Relaxed structures: Cd6S3SeTe2

In Cd6S3SeTe2, one Cd atom in 18 (site 6 of 6) was replaced by Mn, Zn or In. All runs used one cell of 36 atoms, in which the atoms and the lattice relaxed.

Cd6S3SeTe2 (P3m1), relaxed in PBEsol (Quantum ESPRESSO):
{"group": "P3m1", "cell": {"a": 4.295, "c": 21.185}, "sites": [["Cd", "1a", 0, 0, 0.1657], ["Cd", "1a", 0, 0, 0.5076], ["Cd", "1a", 0, 0, 0.825], ["Cd", "1c", "2/3", "1/3", 0.0144], ["Cd", "1c", "2/3", "1/3", 0.318], ["Cd", "1c", "2/3", "1/3", 0.6727], ["S", "1a", 0, 0, 0.2854], ["S", "1c", "2/3", "1/3", 0.1328], ["S", "1c", "2/3", "1/3", 0.7919], ["Se", "1a", 0, 0, 0.631], ["Te", "1a", 0, 0, 0.9582], ["Te", "1c", "2/3", "1/3", 0.4514]]}

Mn substituting for Cd (site 6 of 6) in Cd6S3SeTe2 (P3m1), 1 in 18, spin-polarized, relaxed in PBEsol (Quantum ESPRESSO):
{"group": "P31m", "cell": {"a": 7.422, "c": 21.09}, "sites": [["Cd", "1a", 0, 0, 0.0147], ["Cd", "1a", 0, 0, 0.3171], ["Cd", "2b", "1/3", "2/3", 0.0126], ["Cd", "2b", "1/3", "2/3", 0.3201], ["Cd", "2b", "1/3", "2/3", 0.671], ["Cd", "3c", 0, 0.3297, 0.5098], ["Cd", "3c", 0, 0.3319, 0.8232], ["Cd", "3c", 0, 0.3348, 0.1656], ["Mn", "1a", 0, 0, 0.6745], ["S", "1a", 0, 0, 0.1335], ["S", "1a", 0, 0, 0.7862], ["S", "2b", "1/3", "2/3", 0.1317], ["S", "2b", "1/3", "2/3", 0.7909], ["S", "3c", 0, 0.3347, 0.2859], ["Se", "3c", 0, 0.318, 0.6338], ["Te", "1a", 0, 0, 0.4507], ["Te", "2b", "1/3", "2/3", 0.4542], ["Te", "3c", 0, 0.3315, 0.9566]]}

Zn substituting for Cd (site 6 of 6) in Cd6S3SeTe2 (P3m1), 1 in 18, relaxed in PBEsol (Quantum ESPRESSO):
{"group": "P31m", "cell": {"a": 7.408, "c": 21.103}, "sites": [["Cd", "1a", 0, 0, 0.6837], ["Cd", "1a", 0, 0, 0.9847], ["Cd", "2b", "1/3", "2/3", 0.3292], ["Cd", "2b", "1/3", "2/3", 0.6788], ["Cd", "2b", "1/3", "2/3", 0.9878], ["Cd", "3c", 0, 0.3274, 0.4894], ["Cd", "3c", 0, 0.3308, 0.1777], ["Cd", "3c", 0, 0.3355, 0.8341], ["S", "1a", 0, 0, 0.2157], ["S", "1a", 0, 0, 0.8661], ["S", "2b", "1/3", "2/3", 0.2093], ["S", "2b", "1/3", "2/3", 0.8688], ["S", "3c", 0, 0.3354, 0.714], ["Se", "3c", 0, 0.3139, 0.3656], ["Te", "1a", 0, 0, 0.5502], ["Te", "2b", "1/3", "2/3", 0.5449], ["Te", "3c", 0, 0.3306, 0.044], ["Zn", "1a", 0, 0, 0.3259]]}

In substituting for Cd (site 6 of 6) in Cd6S3SeTe2 (P3m1), 1 in 18, spin-polarized, relaxed in PBEsol (Quantum ESPRESSO) (doubtful):
{"group": "P31m", "cell": {"a": 7.484, "c": 21.148}, "sites": [["Cd", "1a", 0, 0, 0.6843], ["Cd", "1a", 0, 0, 0.9847], ["Cd", "2b", "1/3", "2/3", 0.3256], ["Cd", "2b", "1/3", "2/3", 0.6831], ["Cd", "2b", "1/3", "2/3", 0.9859], ["Cd", "3c", 0, 0.6637, 0.1735], ["Cd", "3c", 0, 0.666, 0.8346], ["Cd", "3c", 0, 0.6678, 0.4951], ["In", "1a", 0, 0, 0.3276], ["S", "1a", 0, 0, 0.2083], ["S", "1a", 0, 0, 0.8662], ["S", "2b", "1/3", "2/3", 0.2069], ["S", "2b", "1/3", "2/3", 0.867], ["S", "3c", 0, 0.6663, 0.7144], ["Se", "3c", 0, 0.6658, 0.3693], ["Te", "1a", 0, 0, 0.5495], ["Te", "2b", "1/3", "2/3", 0.5485], ["Te", "3c", 0, 0.6677, 0.0408]]}
